Relaxed structures: Nb3TaVN5

Biaxial strain was applied to Nb3TaVN5 in the (001) plane. Positive strain is tensile. Indices refer to the conventional cell of the ordered crystal (Cm). The atoms and the rest of the lattice relaxed, so that the only stress is the imposed one.

Nb3TaVN5 (Cm), -2% biaxial strain in the (001) plane, relaxed in r2SCAN (VASP):
{"group": "Cm", "cell": {"a": 7.441, "b": 2.862, "c": 9.974, "beta": 107.15}, "sites": [["N", "2a", 0.0007, 0, 0.6694], ["N", "2a", 0.1025, 0.5, 0.0645], ["N", "2a", 0.1997, 0, 0.4667], ["N", "2a", 0.2996, 0.5, 0.8735], ["N", "2a", 0.3979, 0, 0.2603], ["Nb", "2a", 0.0026, 0.5, 0.8409], ["Nb", "2a", 0.0981, 0, 0.2262], ["Nb", "2a", 0.3992, 0.5, 0.4304], ["Ta", "2a", 0.2009, 0.5, 0.6357], ["V", "2a", 0.2988, 0, 0.0323]]}

Nb3TaVN5 (Cm), -2% biaxial strain in the (001) plane, relaxed in PBEsol (VASP):
{"group": "Cm", "cell": {"a": 7.394, "b": 2.844, "c": 9.907, "beta": 107.12}, "sites": [["N", "2a", 0.0004, 0, 0.6694], ["N", "2a", 0.1027, 0.5, 0.0646], ["N", "2a", 0.1993, 0, 0.4661], ["N", "2a", 0.3001, 0.5, 0.8742], ["N", "2a", 0.3974, 0, 0.2599], ["Nb", "2a", 0.0028, 0.5, 0.8409], ["Nb", "2a", 0.0979, 0, 0.2263], ["Nb", "2a", 0.3991, 0.5, 0.4303], ["Ta", "2a", 0.201, 0.5, 0.6357], ["V", "2a", 0.2992, 0, 0.0326]]}

Nb3TaVN5 (Cm), -1% biaxial strain in the (001) plane, relaxed in r2SCAN (VASP):
{"group": "Cm", "cell": {"a": 7.517, "b": 2.891, "c": 9.925, "beta": 107.44}, "sites": [["N", "2a", 0.0008, 0, 0.6693], ["N", "2a", 0.1028, 0.5, 0.0651], ["N", "2a", 0.1997, 0, 0.4665], ["N", "2a", 0.2995, 0.5, 0.8732], ["N", "2a", 0.398, 0, 0.2602], ["Nb", "2a", 0.0025, 0.5, 0.8408], ["Nb", "2a", 0.098, 0, 0.2264], ["Nb", "2a", 0.3992, 0.5, 0.4305], ["Ta", "2a", 0.2008, 0.5, 0.6357], ["V", "2a", 0.2987, 0, 0.0324]]}

Nb3TaVN5 (Cm), -1% biaxial strain in the (001) plane, relaxed in PBEsol (VASP):
{"group": "Cm", "cell": {"a": 7.47, "b": 2.873, "c": 9.859, "beta": 107.41}, "sites": [["N", "2a", 0.0005, 0, 0.6692], ["N", "2a", 0.1033, 0.5, 0.0653], ["N", "2a", 0.1994, 0, 0.466], ["N", "2a", 0.2999, 0.5, 0.8738], ["N", "2a", 0.3976, 0, 0.2598], ["Nb", "2a", 0.0026, 0.5, 0.8407], ["Nb", "2a", 0.0979, 0, 0.2265], ["Nb", "2a", 0.399, 0.5, 0.4303], ["Ta", "2a", 0.2008, 0.5, 0.6357], ["V", "2a", 0.2991, 0, 0.0326]]}

Nb3TaVN5 (Cm), +1% biaxial strain in the (001) plane, relaxed in r2SCAN (VASP):
{"group": "Cm", "cell": {"a": 7.669, "b": 2.95, "c": 9.838, "beta": 107.98}, "sites": [["N", "2a", 0.0011, 0, 0.6692], ["N", "2a", 0.1033, 0.5, 0.0663], ["N", "2a", 0.1998, 0, 0.4663], ["N", "2a", 0.2993, 0.5, 0.8729], ["N", "2a", 0.3981, 0, 0.26], ["Nb", "2a", 0.0023, 0.5, 0.8405], ["Nb", "2a", 0.098, 0, 0.2266], ["Nb", "2a", 0.3991, 0.5, 0.4304], ["Ta", "2a", 0.2006, 0.5, 0.6356], ["V", "2a", 0.2984, 0, 0.0323]]}

Nb3TaVN5 (Cm), +1% biaxial strain in the (001) plane, relaxed in PBEsol (VASP):
{"group": "Cm", "cell": {"a": 7.621, "b": 2.931, "c": 9.773, "beta": 107.96}, "sites": [["N", "2a", 0.0008, 0, 0.6692], ["N", "2a", 0.1041, 0.5, 0.0665], ["N", "2a", 0.1997, 0, 0.4659], ["N", "2a", 0.2997, 0.5, 0.8735], ["N", "2a", 0.3979, 0, 0.2598], ["Nb", "2a", 0.0022, 0.5, 0.8404], ["Nb", "2a", 0.0978, 0, 0.2267], ["Nb", "2a", 0.3988, 0.5, 0.4302], ["Ta", "2a", 0.2004, 0.5, 0.6355], ["V", "2a", 0.2987, 0, 0.0325]]}

Nb3TaVN5 (Cm), +2% biaxial strain in the (001) plane, relaxed in r2SCAN (VASP):
{"group": "Cm", "cell": {"a": 7.745, "b": 2.979, "c": 9.798, "beta": 108.23}, "sites": [["N", "2a", 0.0012, 0, 0.6692], ["N", "2a", 0.1035, 0.5, 0.0668], ["N", "2a", 0.1999, 0, 0.4663], ["N", "2a", 0.2992, 0.5, 0.8728], ["N", "2a", 0.3982, 0, 0.26], ["Nb", "2a", 0.0022, 0.5, 0.8404], ["Nb", "2a", 0.098, 0, 0.2266], ["Nb", "2a", 0.399, 0.5, 0.4303], ["Ta", "2a", 0.2005, 0.5, 0.6355], ["V", "2a", 0.2983, 0, 0.0322]]}

Nb3TaVN5 (Cm), +2% biaxial strain in the (001) plane, relaxed in PBEsol (VASP):
{"group": "Cm", "cell": {"a": 7.696, "b": 2.96, "c": 9.733, "beta": 108.21}, "sites": [["N", "2a", 0.001, 0, 0.6692], ["N", "2a", 0.1044, 0.5, 0.067], ["N", "2a", 0.1998, 0, 0.466], ["N", "2a", 0.2996, 0.5, 0.8734], ["N", "2a", 0.398, 0, 0.2598], ["Nb", "2a", 0.0021, 0.5, 0.8402], ["Nb", "2a", 0.0978, 0, 0.2266], ["Nb", "2a", 0.3987, 0.5, 0.4301], ["Ta", "2a", 0.2002, 0.5, 0.6353], ["V", "2a", 0.2985, 0, 0.0324]]}

Nb3TaVN5 (Cm), +2% biaxial strain in the (001) plane, other dimensions held, relaxed in r2SCAN (VASP):
{"group": "Cm", "cell": {"a": 7.745, "b": 2.979, "c": 9.899, "beta": 108.05}, "sites": [["N", "2a", 0.0012, 0, 0.6692], ["N", "2a", 0.1028, 0.5, 0.0663], ["N", "2a", 0.1999, 0, 0.4665], ["N", "2a", 0.2991, 0.5, 0.8724], ["N", "2a", 0.3983, 0, 0.2602], ["Nb", "2a", 0.0023, 0.5, 0.8405], ["Nb", "2a", 0.0981, 0, 0.2267], ["Nb", "2a", 0.3992, 0.5, 0.4305], ["Ta", "2a", 0.2007, 0.5, 0.6356], ["V", "2a", 0.2983, 0, 0.0322]]}

Nb3TaVN5 (Cm), +2% biaxial strain in the (001) plane, other dimensions held, relaxed in PBEsol (VASP):
{"group": "Cm", "cell": {"a": 7.696, "b": 2.96, "c": 9.833, "beta": 108.02}, "sites": [["N", "2a", 0.001, 0, 0.6692], ["N", "2a", 0.1036, 0.5, 0.0666], ["N", "2a", 0.1998, 0, 0.4661], ["N", "2a", 0.2995, 0.5, 0.873], ["N", "2a", 0.398, 0, 0.26], ["Nb", "2a", 0.0022, 0.5, 0.8404], ["Nb", "2a", 0.098, 0, 0.2267], ["Nb", "2a", 0.3989, 0.5, 0.4303], ["Ta", "2a", 0.2004, 0.5, 0.6355], ["V", "2a", 0.2985, 0, 0.0324]]}
